Relaxed structures: Sc2CdS4

In Sc2CdS4, a fraction x of the Cd atoms was replaced by Mg. Every composition used one cell of 14 atoms with 2 of these sites, and the atoms and the lattice relaxed.

Sc2CdS4 (Fd-3m), relaxed in PBEsol (Quantum ESPRESSO):
{"group": "Fd-3m", "origin": 2, "cell": {"a": 10.673}, "sites": [["Cd", "8b", 0.125, 0.125, 0.625], ["S", "32e", 0.0103, 0.0103, 0.2397], ["Sc", "16c", 0, 0, 0]]}

Sc4MgCdS8 (F-43m), relaxed in PBEsol (Quantum ESPRESSO):
{"group": "F-43m", "cell": {"a": 10.626}, "sites": [["Cd", "4d", 0.25, 0.25, 0.75], ["Mg", "4a", 0, 0, 0], ["S", "16e", 0.1146, 0.1146, 0.6146], ["S", "16e", 0.1331, 0.1331, 0.1331], ["Sc", "16e", 0.1256, 0.1256, 0.3744]]}

Sc4MgCdS8 (F-43m), relaxed in LDA (VASP):
{"group": "F-43m", "cell": {"a": 10.537}, "sites": [["Cd", "4d", 0.25, 0.25, 0.75], ["Mg", "4a", 0, 0, 0], ["S", "16e", 0.1149, 0.1149, 0.6149], ["S", "16e", 0.1328, 0.1328, 0.1328], ["Sc", "16e", 0.1256, 0.1256, 0.3744]]}

Sc4MgCdS8 (F-43m), relaxed in r2SCAN (VASP):
{"group": "F-43m", "cell": {"a": 10.728}, "sites": [["Cd", "4d", 0.25, 0.25, 0.75], ["Mg", "4a", 0, 0, 0], ["S", "16e", 0.1146, 0.1146, 0.6146], ["S", "16e", 0.1326, 0.1326, 0.1326], ["Sc", "16e", 0.1255, 0.1255, 0.3745]]}

Sc2MgS4 (Fd-3m), relaxed in LDA (VASP):
{"group": "Fd-3m", "origin": 2, "cell": {"a": 10.491}, "sites": [["Mg", "8b", 0.125, 0.125, 0.625], ["S", "32e", 0.0079, 0.0079, 0.2421], ["Sc", "16c", 0, 0, 0]]}
